Monoclinic Cd2Pb2SSeTe2 from first principles

Cd2Pb2SSeTe2 was built from Ge4SSeTe2 (Pm; itself made from GeSe by substitution) by replacing Ge by Cd, then replacing Cd by Pb, then making a 1 + 1 superlattice of Pb and Cd (010) planes (on the ordered crystal's own axes).

How was it computed?
We optimised the atoms and lattice with plane-wave PBE in VASP, keeping the symmetry. We then ran the hybrid HSE06 (PySCF) on the result.

Computing times, on virtual CPUs of a shared server
Method | k-points | One run
PBE (VASP) | 6×6×2 | not given
r2SCAN (GPAW) | 6×6×2 | 3.6 min on 8 CPUs
HSE06 (PySCF) | 4×3×1 | not given
One run is the wall time to compute the 8-atom cell from scratch, at fixed geometry with those k-points, plus any analysis of its bands, orbitals and charges, which differs between methods.

An atom moved by 1.1 Å as the cell relaxed, so its bonds may not be those that it was built with. A machine-learned potential finds that this structure, once disturbed, distorts and gains at least 19 meV per atom. Spin-orbit coupling is left out of the properties listed below, though the crystal holds Pb and Te. The formation energy's elemental references include the S8 molecule.

Where are the atoms?
{"space_group": "Pm (No. 6)", "abc_angstrom": [4.685, 4.501, 12.471], "angles": [90, 94.95, 90], "sites": [["S", "1a", 0.1572, 0, 0.643], ["Cd", "1b", 0.9268, 0.5, 0.0612], ["Pb", "1a", 0.2975, 0, 0.8582], ["Pb", "1a", 0.1699, 0, 0.3995], ["Cd", "1b", 0.8765, 0.5, 0.6309], ["Se", "1b", 0.7087, 0.5, 0.8527], ["Te", "1a", 0.2239, 0, 0.141], ["Te", "1b", 0.6395, 0.5, 0.4136]]}

What is known of its stability?
At 0 K, the machine-learned potential MACE-MPA-0 finds a vibration that is very soft or unstable.

What does the calculation predict?
Property | Method and value
Band gap (eV) | PBE gives 0.32, HSE06 gives 0.84
Formation energy (eV/atom) | PBE gives −0.392
Volume per atom (Å³) | PBE gives 32.75

In PBE the gap is indirect; the valence edge is mainly Te p and Pb s; the conduction edge is mainly Cd s and Te p.